Relaxed structures: MgYAu2

Films of MgYAu2 with (110) faces were cut to different thicknesses. Each has the bulk's composition, and bare surfaces. The in-plane lattice was held at the bulk's, and all atoms relaxed.

MgYAu2 (P4/mmm), relaxed in MS0 (VASP):
{"group": "P4/mmm", "cell": {"a": 3.425, "c": 6.812}, "sites": [["Au", "2h", 0.5, 0.5, 0.274], ["Mg", "1b", 0, 0, 0.5], ["Y", "1a", 0, 0, 0]]}

The (110) surface of MgYAu2 (P4/mmm), 4.8 Å film, relaxed in r2SCAN (VASP):
8
Lattice="6.9064 0 0 0 4.8501 0 0 0 15.4082" pbc="T T F"
Y 0 2.425 6.408
Mg 3.453 2.425 6.417
Au 1.866 0 6.694
Au 5.041 0 6.694
Au 1.866 2.425 8.714
Au 5.041 2.425 8.714
Y 0 0 9.001
Mg 3.453 0 8.992

The (110) surface of MgYAu2 (P4/mmm), 4.8 Å film, relaxed in PBEsol (GPAW):
8
Lattice="6.8605 0 0 0 4.8214 0 0 0 15.4082" pbc="T T F"
Y 0 2.411 6.415
Mg 3.43 2.411 6.396
Au 1.839 0 6.711
Au 5.022 0 6.711
Au 1.839 2.411 8.697
Au 5.022 2.411 8.697
Y 0 0 8.993
Mg 3.43 0 9.012

The (110) surface of MgYAu2 (P4/mmm), 4.8 Å film, relaxed in MS0 (VASP):
8
Lattice="6.8141 0 0 0 4.8424 0 0 0 15.4082" pbc="T T F"
Y 0 2.421 6.4
Mg 3.407 2.421 6.395
Au 1.87 0 6.717
Au 4.944 0 6.717
Au 1.87 2.421 8.691
Au 4.944 2.421 8.691
Y 0 0 9.008
Mg 3.407 0 9.013

The (110) surface of MgYAu2 (P4/mmm), 7.2 Å film, relaxed in r2SCAN (VASP):
12
Lattice="6.9064 0 0 0 4.8501 0 0 0 17.8165" pbc="T T F"
Y 0 2.425 6.329
Au 1.88 0 6.623
Au 5.026 0 6.623
Mg 3.453 2.425 6.661
Y 0 0 8.908
Mg 3.453 0 8.908
Au 1.689 2.425 8.908
Au 5.218 2.425 8.908
Au 1.88 0 11.193
Au 5.026 0 11.193
Mg 3.453 2.425 11.155
Y 0 2.425 11.487

The (110) surface of MgYAu2 (P4/mmm), 7.2 Å film, relaxed in PBEsol (GPAW):
12
Lattice="6.8605 0 0 0 4.8214 0 0 0 17.8165" pbc="T T F"
Y 0 2.411 6.353
Au 1.851 0 6.639
Au 5.01 0 6.639
Mg 3.43 2.411 6.645
Y 0 0 8.908
Mg 3.43 0 8.908
Au 1.664 2.411 8.908
Au 5.196 2.411 8.908
Au 1.851 0 11.178
Au 5.01 0 11.178
Mg 3.43 2.411 11.171
Y 0 2.411 11.463

The (110) surface of MgYAu2 (P4/mmm), 7.2 Å film, relaxed in MS0 (VASP):
12
Lattice="6.8141 0 0 0 4.8424 0 0 0 17.8165" pbc="T T F"
Y 0 2.421 6.332
Au 1.875 0 6.627
Au 4.939 0 6.627
Mg 3.407 2.421 6.671
Y 0 0 8.908
Mg 3.407 0 8.908
Au 1.678 2.421 8.908
Au 5.136 2.421 8.908
Mg 3.407 2.421 11.145
Au 1.875 0 11.19
Au 4.939 0 11.19
Y 0 2.421 11.485

The (110) surface of MgYAu2 (P4/mmm), 9.6 Å film, relaxed in r2SCAN (VASP):
16
Lattice="6.9064 0 0 0 4.8501 0 0 0 20.2247" pbc="T T F"
Y 0 2.425 6.309
Mg 3.453 2.425 6.526
Au 1.924 0 6.639
Au 4.982 0 6.639
Au 1.78 2.425 8.788
Au 5.126 2.425 8.788
Y 0 0 8.867
Mg 3.453 0 9.065
Mg 3.453 2.425 11.16
Au 1.78 0 11.437
Au 5.126 0 11.437
Y 0 2.425 11.357
Au 1.924 2.425 13.586
Au 4.982 2.425 13.586
Mg 3.453 0 13.698
Y 0 0 13.916

The (110) surface of MgYAu2 (P4/mmm), 9.6 Å film, relaxed in PBEsol (GPAW):
16
Lattice="6.8605 0 0 0 4.8214 0 0 0 20.2247" pbc="T T F"
Y 0 2.411 6.341
Mg 3.43 2.411 6.508
Au 1.894 0 6.671
Au 4.967 0 6.671
Au 1.757 2.411 8.78
Au 5.103 2.411 8.78
Y 0 0 8.891
Mg 3.43 0 9.071
Mg 3.43 2.411 11.154
Y 0 2.411 11.334
Au 1.757 0 11.445
Au 5.103 0 11.445
Au 1.894 2.411 13.554
Au 4.967 2.411 13.554
Mg 3.43 0 13.716
Y 0 0 13.884

The (110) surface of MgYAu2 (P4/mmm), 9.6 Å film, relaxed in MS0 (VASP):
16
Lattice="6.8141 0 0 0 4.8424 0 0 0 20.2247" pbc="T T F"
Y 0 2.421 6.309
Mg 3.407 2.421 6.486
Au 1.92 0 6.664
Au 4.894 0 6.664
Au 1.789 2.421 8.745
Au 5.025 2.421 8.745
Y 0 0 8.886
Mg 3.407 0 9.082
Mg 3.407 2.421 11.143
Y 0 2.421 11.338
Au 1.789 0 11.48
Au 5.025 0 11.48
Au 1.92 2.421 13.561
Au 4.894 2.421 13.561
Mg 3.407 0 13.739
Y 0 0 13.916
